Crystal record: Sr2FeP3 (P21/c)

The starting structure is that of Ba2PdP3 (P21/c), with Pd replaced by Fe, and Ba replaced by Sr.

VASP relaxed the atoms and the lattice in PBE, with PBE PAW potentials (P, Fe_pv, Sr_sv), a 520 eV cutoff, Gaussian smearing of 0.1 eV and 4×4×2 k-points along the computed cell's own vectors. The spins are collinear and spin–orbit coupling is left out, so no moment has an orbital part. An atom's moment is the part within a sphere round it, so the atoms' moments needn't add up to the cell's. In a test, such moments on V to Ni lay typically 0.2 to 0.4 μB from measured ordered moments. In a test, a search of spin orders like the one below ended with antiparallel spins for three in four known antiferromagnets, and with parallel ones for seven in eight ferromagnets.

Computing times, on virtual CPUs of a shared server
Method | k-points | Work | Runs | Total CPU time
PBE (VASP) | 4×4×2 | 1 cell of 24 atoms, relaxed | 11 | 15 h
A total includes any relaxation, mostly from another method's geometry, and further runs for band edges, spin states, other properties or references, whose cells and meshes can differ.

The PBE formation energy is against the pure elements, each relaxed by the same method, and has no fitted corrections. In a test on known compounds, such values lay typically 0.05 eV per atom from measured enthalpies, and over 0.18 in one case of ten. It doesn't show whether the crystal is stable against other compounds.

Property | Method and value
Net spin moment of the 24-atom cell | PBE gives 0.00 μB
Formation energy | PBE gives −0.736 eV/atom
Volume | PBE gives 22.45 Å³ per atom

In PBE the state given has antiparallel spins that cancel, and no gap or one of under 0.1 eV. Its spins started with sizes of 3 μB on Fe. The crystal was first relaxed from a start with parallel spins, and two other patterns of signs were then tried at that geometry. The lower lay 146 meV per atom of Fe below the first state, so it was relaxed in its turn and is the one given. The first had no atom with a moment of 0.1 μB or more, with a net moment of 0.12 μB for this cell. An order that wasn't tried may lie lower. The relaxation kept the symmetry of the atoms and their starting spins. Any distortions of under 0.02 Å were then averaged out.

The crystal is monoclinic (P21/c). Its 24-atom cell in extended XYZ format, in Å:
24
Lattice="6.2754 0 0.0305 0 6.8334 0 -0.3143 0 12.5605" pbc="T T T"
P 1.771 0.543 7.461
P 4.033 3.96 11.41
P 4.19 6.29 5.13
P 1.928 2.874 1.181
P 1.775 2.766 7.483
P 4.029 6.183 11.388
P 4.186 4.067 5.108
P 0.455 3.974 2.618
P 0.298 6.276 8.898
P 5.506 2.859 9.973
P 5.663 0.558 3.693
P 1.932 0.651 1.203
Fe 0.69 6.157 2.405
Fe 5.271 0.677 10.186
Fe 5.428 2.74 3.906
Fe 0.533 4.093 8.685
Sr 2.276 1.738 4.137
Sr 2.119 1.678 10.417
Sr 3.685 5.095 8.454
Sr 3.842 5.155 2.174
Sr 0.84 5.138 5.532
Sr 5.278 1.722 0.779
Sr 5.121 1.695 7.059
Sr 0.683 5.112 11.812

Spin moments in μB, in the same order of atoms:
PBE: 0.00 0.00 0.00 0.00 0.02 −0.02 −0.02 −0.01 −0.01 0.01 0.01 0.02 1.75 −1.75 −1.75 1.75 0.01 0.01 −0.01 −0.01 −0.01 0.01 0.01 −0.01